Monoclinic BaSr7Zn4S12 from first principles

This crystal was modelled from Sr2ZnS3 (Pnma) by replacing 12.5% of the Sr by Ba in an ordered pattern.

VASP relaxed the cell in PBE, with PBE PAW potentials (S, Zn, Sr_sv, Ba_sv), a 450 eV cutoff, Gaussian smearing of 0.02 eV. That geometry also served for the hybrid PBE0@PBE (GPAW). A copy was also relaxed with the machine-learned potential PET-MAD-S 1.6+D3(BJ).

Computing times, on virtual CPUs of a shared server
Method | k-points | One run
PBE (VASP) | 3×5×1 | not given
PBE0@PBE (GPAW) | 1×3×1 | 1.8 min on 6 CPUs
PET-MAD-S 1.6+D3(BJ) | n/a | under 1 s on 1 CPU
One run is the wall time to compute the 24-atom cell from scratch, at fixed geometry with those k-points, plus any analysis of its bands, orbitals and charges, which differs between methods.

The formation energy's elemental references include the S8 molecule.

The crystal is monoclinic (Pm). Its primitive cell in extended XYZ format, in Å:
24
Lattice="8.5757 0 0.0046 0 4.1053 0 0.0089 0 16.6852" pbc="T T T"
S 5.819 3.079 3.853
S 2.727 1.026 12.877
S 7.044 1.026 12.07
S 1.553 3.079 4.62
S 0.013 1.026 1.721
S 0.093 3.079 14.971
S 4.35 3.079 9.979
S 4.221 1.026 6.724
S 7.496 3.079 7.17
S 1.09 1.026 9.526
S 5.34 1.026 15.334
S 3.201 3.079 1.218
Zn 5.384 3.079 6.164
Zn 3.187 1.026 10.564
Zn 7.488 1.026 14.385
Zn 1.136 3.079 2.296
Ba 6.352 3.079 0.705
Sr 2.216 1.026 15.995
Sr 6.496 1.026 9.037
Sr 2.094 3.079 7.677
Sr 7.885 1.026 4.797
Sr 0.701 3.079 11.905
Sr 4.968 3.079 13.019
Sr 3.587 1.026 3.666

Property | PBE | PBE0@PBE | PET-MAD-S 1.6+D3(BJ)
Band gap (eV) | 2.36 | 4.10 | n/a
Formation energy (eV/atom) | −1.659 | n/a | −2.054
Volume per atom (Å³) | 24.48 | n/a | 23.57
Bulk modulus (GPa) | n/a | n/a | 53

In PBE the gap is direct; the valence edge is mainly S p.

At 0 K, PET-MAD-S 1.6+D3(BJ) finds no imaginary vibration in a supercell of 48 atoms.